Computed properties of FeRh4Zn (P4/mmm)

FeRh4Zn was derived from FeIr4Zn (P4/mmm) by replacing Ir by Rh.

The geometry is from r2SCAN (VASP, 500 eV cutoff) under symmetry constraints. Values from PBEsol (VASP) and the machine-learned potential MACE-MPA-0 follow a separate relaxation.

Computing times, on virtual CPUs of a shared Intel Xeon server
Method | k-points | One run
r2SCAN (VASP) | 9×9×3 | not given
PBEsol (VASP) | 9×9×3 | not given
SCAN (VASP) | 9×9×3 | not given
MACE-MPA-0 | n/a | under 1 s on 1 CPU
PBEsol+DMFT (w2dynamics) | 12×12×4 | 15 min on 8 CPUs
One run is the wall time to compute the 12-atom cell from scratch, at fixed geometry with those k-points, plus any analysis of its bands, orbitals and charges, which differs between methods. DMFT's k-points and times are for primitive cells, which can have fewer atoms, and one run covers its bands and all the iterations of its loop.

r2SCAN tends to overstate a metal's moments. Bulk FeRh4Zn was computed with one antiparallel order, which can lower its symmetry. At its relaxed geometry under PBEsol, the parallel order ends about 105 meV per magnetic atom higher, and no other order was tried. That test may not hold for r2SCAN, which finds much larger moments.

The crystal is tetragonal (P4/mmm). Its primitive cell in fractional coordinates:
a, b, c = 3.864, 3.864, 10.827 Å; α, β, γ = 90°, 90°, 90°
Fe 0 0 0
Fe 0.5 0.5 0
Zn 0.5 0 0.5
Zn 0 0.5 0.5
Rh 0 0 0.6663
Rh 0 0 0.3337
Rh 0.5 0 0.8398
Rh 0.5 0 0.1602
Rh 0.5 0.5 0.6672
Rh 0.5 0.5 0.3328
Rh 0 0.5 0.8398
Rh 0 0.5 0.1602

Formation energy (eV/atom): r2SCAN gives −0.125, PBEsol gives −0.088, MACE-MPA-0 gives −0.084
Spin moment per atom (μB): r2SCAN gives 0.07, PBEsol gives 0.00
Volume per atom (Å³): r2SCAN gives 13.47, PBEsol gives 13.08, MACE-MPA-0 gives 13.89
Bulk modulus (GPa): MACE-MPA-0 gives 194

It has no band gap in r2SCAN, and the states at the Fermi level are mainly Rh d. With 11×11×4 k-points in place of 9×9×3, r2SCAN gives a spin moment per atom of 0.04 μB. Dynamical mean-field theory (PBEsol+DMFT in w2dynamics; U = 6.6 eV and J = 0.82 eV on Fe d; U = 4.5 eV and J = 0.67 eV on Rh d) describes the paramagnet at 600 K. Such results depend on U and J. The paramagnet is a bad metal, in which d electrons of Fe scatter too strongly to form quasiparticles, so it has no mass enhancement. It has unscreened d moments of up to 2.3 μB.

At 0 K, MACE-MPA-0 finds no imaginary vibration in a supercell of 48 atoms.